Relaxed structures: HfZr2Cr2N5

Films of HfZr2Cr2N5 were cut with (001), (010) or (100) faces. Each has the bulk's composition, and bare surfaces. Indices refer to the conventional cell of the ordered crystal (C2/m). On the tetragonal axes of the simpler crystal in which Cr and Zr aren't told apart, (001) is of the type {110}, (010) is of the type {001} and (100) is of the type {100}. The in-plane lattice was held at the bulk's, and all atoms relaxed.

The (001) surface of HfZr2Cr2N5 (C2/m), 9.8 Å film, spin-polarized, relaxed in PBEsol:
20
Lattice="5.3537 -0.0002 0 -1.8498 4.048 0 0 0 21.8234" pbc="T T F"
N 2.429 3.556 6.531
Zr 3.35 1.531 6.613
Cr 0.441 0.202 7.658
N -0.48 2.227 7.671
N 2.283 1.043 8.355
Hf 1.335 3.056 8.359
N 3.086 3.857 9.436
Cr 4.003 1.829 9.507
Zr 1.36 0.622 10.374
N 0.394 2.627 10.391
N 3.215 1.469 11.433
Zr 2.249 3.474 11.449
Cr -0.395 2.266 12.317
N 0.523 0.239 12.387
Hf 2.274 1.039 13.465
N 1.326 3.052 13.468
N 4.088 1.868 14.153
Cr 3.167 3.894 14.165
Zr 0.259 2.565 15.21
N 1.18 0.539 15.293

The (001) surface of HfZr2Cr2N5 (C2/m), 9.8 Å film, spin-polarized, relaxed in r2SCAN (doubtful):
20
Lattice="5.4248 0.0082 0 -1.8679 4.0878 0 0 0 21.8234" pbc="T T F"
N 2.475 3.602 6.478
Zr 3.418 1.562 6.568
Cr 0.548 0.25 7.482
N -0.439 2.27 7.607
N 2.365 1.081 8.344
Hf 1.416 3.118 8.325
Cr 4.129 1.887 9.478
N 3.137 3.904 9.452
Zr 1.383 0.632 10.35
N 0.425 2.665 10.419
N 3.238 1.479 11.405
Zr 2.28 3.513 11.474
Cr -0.466 2.258 12.345
N 0.526 0.241 12.371
Hf 2.247 1.027 13.498
N 1.298 3.064 13.479
N 4.103 1.875 14.216
Cr 3.115 3.894 14.341
N 1.188 0.543 15.346
Zr 0.245 2.583 15.256

The (010) surface of HfZr2Cr2N5 (C2/m), 8.9 Å film, spin-polarized, relaxed in PBEsol:
40
Lattice="6.9349 0.0005 0 -0.0238 6.8608 0 0 0 19.6739" pbc="T T F"
N 5.511 0.74 6.48
N 2.804 2.1 6.484
N 4.107 4.761 6.484
N 1.4 6.122 6.48
Hf 3.467 0 6.588
Zr 0.663 1.406 6.564
Cr 4.812 2.74 6.601
N -0.012 3.43 6.564
Cr 2.099 4.121 6.601
Zr 6.248 5.455 6.564
N 3.467 0 8.668
Cr 5.565 0.696 8.698
N 0.637 1.31 8.674
N 6.274 5.551 8.674
Cr 1.346 6.165 8.698
Zr 2.81 2.107 8.756
N 4.9 2.666 8.814
Hf -0.012 3.43 8.774
N 2.011 4.195 8.814
Zr 4.101 4.754 8.756
Hf 3.467 0 10.899
N 5.491 0.765 10.86
Zr 0.646 1.323 10.918
Zr 6.265 5.538 10.918
N 1.42 6.096 10.86
N 2.818 2.121 11
Cr 4.826 2.735 10.976
N -0.012 3.43 11.006
Cr 2.085 4.126 10.976
N 4.093 4.741 11
N 3.467 0 13.11
Cr 5.578 0.691 13.073
Zr 2.793 2.024 13.11
Hf -0.012 3.43 13.086
Zr 4.118 4.837 13.11
Cr 1.333 6.171 13.073
N 0.652 1.33 13.19
N 4.88 2.692 13.194
N 2.031 4.17 13.194
N 6.259 5.531 13.19

The (010) surface of HfZr2Cr2N5 (C2/m), 8.9 Å film, spin-polarized, relaxed in r2SCAN:
40
Lattice="7.0104 0.0068 0 -0.0179 6.9662 0 0 0 19.6739" pbc="T T F"
Cr 4.862 2.78 6.436
Cr 2.13 4.193 6.436
N 5.574 0.733 6.47
Zr 0.661 1.455 6.544
N 2.812 2.109 6.47
N -0.009 3.483 6.491
N 4.18 4.864 6.47
Zr 6.331 5.518 6.544
N 1.419 6.24 6.47
Hf 3.505 0.003 6.571
N 3.505 0.003 8.648
N 0.666 1.327 8.635
N 6.326 5.646 8.635
Cr 5.626 0.749 8.701
Cr 1.366 6.224 8.701
Zr 2.862 2.111 8.758
N 4.945 2.749 8.844
Hf -0.009 3.483 8.777
N 2.048 4.224 8.844
Zr 4.131 4.862 8.758
N 5.562 0.744 10.83
N 1.431 6.229 10.83
Hf 3.505 0.003 10.897
Zr 0.635 1.376 10.916
Zr 6.358 5.597 10.916
N 2.83 2.159 11.039
Cr 4.88 2.744 10.973
N -0.009 3.483 11.026
Cr 2.112 4.229 10.973
N 4.162 4.814 11.039
Zr 2.835 2.031 13.13
Hf -0.009 3.483 13.103
Zr 4.158 4.942 13.13
N 3.505 0.003 13.183
Cr 5.644 0.713 13.238
N 0.684 1.378 13.204
N 4.933 2.761 13.204
N 2.06 4.212 13.204
N 6.308 5.595 13.204
Cr 1.348 6.26 13.238

The (100) surface of HfZr2Cr2N5 (C2/m), 10.4 Å film, spin-polarized, relaxed in PBEsol:
30
Lattice="6.8609 0 0 0 4.4506 0 0 0 22.8143" pbc="T T F"
N 4.014 0 6.629
Cr 3.876 2.225 6.884
N 2.001 2.225 7.178
Zr 2.066 0 7.305
N 0.006 0 8.012
Hf 0.083 2.225 8.035
Zr 4.814 0 8.524
N 4.79 2.225 8.605
N 2.641 0 9.349
Cr 2.743 2.225 9.301
Cr 0.675 0 10.039
N 0.742 2.225 9.963
N 5.52 0 10.761
Zr 5.458 2.225 10.764
Hf 3.406 0 11.407
N 3.406 2.225 11.407
N 1.291 0 12.053
Zr 1.353 2.225 12.05
Cr 6.136 0 12.775
N 6.069 2.225 12.852
N 4.17 0 13.465
Cr 4.069 2.225 13.513
N 2.021 2.225 14.209
Zr 1.998 0 14.29
N 6.806 0 14.803
Hf 6.729 2.225 14.78
Zr 4.745 0 15.509
N 4.811 2.225 15.636
Cr 2.935 2.225 15.931
N 2.798 0 16.185

The (100) surface of HfZr2Cr2N5 (C2/m), 10.4 Å film, spin-polarized, relaxed in r2SCAN (doubtful):
30
Lattice="6.9662 0 0 0 4.4944 0 0 0 22.8143" pbc="T T F"
N 4.05 0 6.604
Cr 4.04 2.247 6.681
N 2.018 2.247 7.17
Zr 2.106 0 7.257
N 0.026 0 7.997
Hf 0.082 2.247 8.007
Zr 4.905 0 8.465
N 4.858 2.247 8.577
N 2.718 0 9.316
Cr 2.777 2.247 9.323
N 0.735 2.247 9.948
Cr 0.696 0 10.031
N 5.596 0 10.736
Zr 5.531 2.247 10.773
Hf 3.458 0 11.407
N 3.458 2.247 11.407
Zr 1.385 2.247 12.041
N 1.32 0 12.078
Cr 6.22 0 12.783
N 6.181 2.247 12.866
N 4.199 0 13.498
Cr 4.139 2.247 13.491
N 2.058 2.247 14.237
Zr 2.011 0 14.349
N 6.89 0 14.817
Hf 6.834 2.247 14.807
Zr 4.81 0 15.557
N 4.898 2.247 15.644
Cr 2.877 2.247 16.134
N 2.866 0 16.21
